Crystal record: Zr2MgIn (Pmmm)

Zr2MgIn was derived from Zr2ZnIn (Pmmm) by replacing Zn by Mg.

Method
Our DFT code relaxed the cell in r2SCAN, with our DFT code's soft PAW datasets, plane waves to 500 eV, Gaussian smearing of 0.1 eV. A copy was also relaxed with the hybrid HSE06 (our DFT code).

Computing times, on virtual CPUs of a shared AMD EPYC server
Method | k-points | One run
r2SCAN (our DFT code) | 13×10×6 | 35 s on 1 CPU
LAK (VASP) | 13×10×6 | not given
HSE06 (our DFT code) | 11×8×5 | 38 s on 4 CPUs
HISS (our DFT code) | 11×8×5 | 40 s on 4 CPUs
One run is the wall time to compute the 4-atom cell from scratch, at fixed geometry with those k-points, plus any analysis of its bands, orbitals and charges, which differs between methods.

The plasma energy is the unscreened one, from the bands' slopes on the Fermi surface, which was sampled on a fine grid of its own, and not on the k-mesh. It is not the plasmon's energy, which is shifted by transitions between bands. Among metals that have been measured, Drude fits to optical data mostly come within 10% of such values for simple and noble metals. They are up to about 40% lower for transition metals and their compounds, and lower still for strongly correlated ones. The mean over directions is a root mean square. The resistivity is only the part that phonons cause in a perfect, ordered crystal, by the Boltzmann equation with harmonic phonons and no thermal expansion. In tests, half of 74 compounds measured 1.1 to 2 times r2SCAN's value, or 1.2 to 2.1 times PBEsol's, in part from their defects. A quarter measured more, carbides often several times as much, and a few about a third less than was computed. The mean over directions is the inverse of the mean conductivity, and is near a polycrystal's value. HSE06 tends to make a metal's bands too wide and its moments too large, so a GGA is often nearer to measurement.

Structure
{"space_group": "Pmmm (No. 47)", "abc_angstrom": [3.227, 4.344, 6.264], "angles": [90, 90, 90], "sites": [["Mg", "1f", 0.5, 0.5, 0], ["Zr", "2q", 0, 0, 0.2513], ["In", "1h", 0.5, 0.5, 0.5]]}

Stability
At 0 K, r2SCAN finds no imaginary vibration in a supercell of 96 atoms.

Properties
Formation energy (eV/atom): r2SCAN gives −0.220, HSE06 gives −0.195
Volume per atom (Å³): r2SCAN gives 21.95, HSE06 gives 21.82
Resistivity from phonons at 300 K (mean over directions), in μΩ cm: r2SCAN gives 26.5
Drude plasma energy (mean over directions), in eV: r2SCAN gives 3.79

It has no band gap in r2SCAN, and the states at the Fermi level are mainly Zr d. It has none in HSE06 or HISS either.